ZrPdCuIn (P-43m)

ZrPdCuIn was derived from TiPdCuIn (F-43m) by replacing Ti by Zr, then rearranging the Cu and Pd atoms into a pattern of space group P-43m.

We optimised the atoms and lattice with plane-wave r2SCAN in VASP, keeping the symmetry. For comparison we relaxed it with PBEsol (GPAW) and the machine-learned potential PET-OMAD-S.

Computing times, on virtual CPUs of a shared Intel Xeon server
Method | k-points | One run
r2SCAN (VASP) | 5×5×5 | not given
r2SCAN (GPAW) | 5×5×5 | 17 min on 8 CPUs
PBEsol (GPAW) | 5×5×5 | 79 s on 8 CPUs
mBEEF (VASP) | 5×5×5 | not given
PET-OMAD-S | n/a | under 1 s on 1 CPU
One run is the wall time to compute the 16-atom cell from scratch, at fixed geometry with those k-points, plus any analysis of its bands, orbitals and charges, which differs between methods.

The density of states is a broadened average over interpolated bands, and can be 20% or more from the value at the Fermi level itself.

The crystal is cubic, P-43m (No. 215), with a = 6.492 Å. Its sites are Zr 4e (0.253, 0.253, 0.747); Cu 3c (0, 1/2, 1/2), 1b (1/2, 1/2, 1/2); Pd 1a (0, 0, 0), 3d (0, 0, 1/2); In 4e (0.256, 0.256, 0.256).

Method | Formation energy (eV/atom) | Volume per atom (Å³) | Bulk modulus (GPa) | Density of states within 0.4 eV of E_F (states/eV per atom)
r2SCAN | −0.532 | 17.10 | n/a | 0.39
PBEsol | −0.526 | 16.69 | n/a | 0.41
PET-OMAD-S | −0.505 | 16.74 | 130 | n/a

It has no band gap in r2SCAN.

At 0 K, PET-OMAD-S finds no imaginary vibration at the zone centre.